Relaxed structures: Cu2GaBS4

Films of Cu2GaBS4 with (100) faces were cut to different thicknesses. Each has the bulk's composition, and bare surfaces. The in-plane lattice was held at the bulk's, and all atoms relaxed.

The (100) surface of Cu2GaBS4 (I-4), 5.1 Å film, relaxed in PBEsol (VASP):
16
Lattice="5.0937 0 0 0 9.8345 0 0 0 17.8356" pbc="T T F"
S 3.525 0.193 6.119
Cu 4.269 2.072 7.022
B 2.123 9.706 7.093
S 1.465 7.979 7.314
S 3.765 4.22 7.469
S 1.124 1.24 7.9
Cu 2.536 5.965 8.015
Ga 2.342 3.044 8.64
Ga 0.205 7.961 9.195
Cu 0.01 1.048 9.821
S 1.423 6.158 9.936
S 3.876 9.137 10.366
S 1.082 3.062 10.521
B 0.423 4.789 10.743
Cu 3.371 6.99 10.813
S 4.116 5.111 11.716

The (100) surface of Cu2GaBS4 (I-4), 7.6 Å film, relaxed in PBEsol (VASP):
24
Lattice="5.0937 0 0 0 9.8345 0 0 0 20.3826" pbc="T T F"
S 3.564 1.074 6.34
S 1.636 8.64 6.39
B 2.596 0.054 7.463
Cu 4.81 2.036 7.802
Ga 0.242 8 7.883
Cu 2.639 5.065 8.369
S 1.41 1.078 8.721
S 3.553 8.731 8.871
S 4.085 3.712 9.028
S 0.934 6.064 8.994
Ga 2.547 2.353 10.191
B 0 4.864 10.191
Cu 2.547 7.172 10.191
Cu 0 9.795 10.191
S 1.009 3.712 11.354
S 4.159 6.064 11.388
S 1.541 8.731 11.512
S 3.684 1.078 11.661
Cu 2.455 5.065 12.014
Ga 4.851 8 12.499
Cu 0.284 2.036 12.581
B 2.497 0.054 12.919
S 1.529 1.074 14.043
S 3.458 8.64 13.993

The (100) surface of Cu2GaBS4 (I-4), 10.2 Å film, relaxed in PBEsol (VASP):
32
Lattice="5.0937 0 0 0 9.8345 0 0 0 22.9297" pbc="T T F"
S 3.581 1.099 6.305
S 1.621 8.667 6.37
B 2.621 0.065 7.422
Cu 4.822 2.044 7.784
Ga 0.273 7.992 7.894
Cu 2.626 5.065 8.469
S 1.439 1.095 8.696
S 3.551 8.747 8.823
S 4.124 3.713 9.046
S 0.893 6.069 9.044
Ga 2.539 2.408 10.145
Cu 2.495 7.268 10.118
Cu 0.022 9.802 10.077
B 5.065 4.872 10.282
S 3.894 5.982 11.342
S 1.144 3.787 11.368
S 3.747 1.065 11.587
S 1.403 8.705 11.562
B 2.576 9.789 12.647
Cu 0.052 2.351 12.811
Ga 0.008 7.326 12.785
Cu 2.525 4.885 12.853
S 1.654 1.151 13.886
S 3.517 8.631 13.883
S 4.089 3.829 14.107
S 1.108 6.013 14.233
Cu 5.014 0.148 14.461
Ga 2.274 3.075 15.036
Cu 2.819 6.961 15.146
B 5.02 4.982 15.508
S 0.925 3.749 16.56
S 4.059 6.016 16.625

The (100) surface of Cu2GaBS4 (I-4), 12.7 Å film, relaxed in PBEsol (VASP):
40
Lattice="5.0937 0 0 0 9.8345 0 0 0 25.4767" pbc="T T F"
S 3.566 1.108 6.317
S 1.646 8.657 6.375
B 2.618 0.069 7.441
Cu 4.825 2.043 7.787
Ga 0.259 7.997 7.87
Cu 2.629 5.071 8.438
S 1.425 1.083 8.713
S 3.57 8.77 8.844
S 4.119 3.719 9.033
S 0.906 6.084 9.022
Ga 2.541 2.398 10.143
Cu 2.508 7.274 10.111
Cu 0.017 9.817 10.148
B 5.078 4.883 10.246
S 1.14 3.797 11.333
S 3.921 5.99 11.321
S 3.698 1.086 11.635
S 1.445 8.698 11.58
Cu 0 2.455 12.738
Cu 2.547 4.886 12.738
Ga 0 7.37 12.738
B 2.547 9.81 12.738
S 1.395 1.086 13.842
S 3.649 8.698 13.897
S 3.954 3.797 14.143
S 1.173 5.99 14.156
B 0.015 4.883 15.23
Ga 2.553 2.398 15.334
Cu 5.077 9.817 15.328
Cu 2.585 7.274 15.365
S 0.975 3.719 16.444
S 4.188 6.084 16.455
S 1.524 8.77 16.633
S 3.668 1.083 16.763
Cu 2.465 5.071 17.038
Ga 4.835 7.997 17.607
Cu 0.269 2.043 17.69
B 2.476 0.069 18.036
S 3.448 8.657 19.101
S 1.527 1.108 19.159
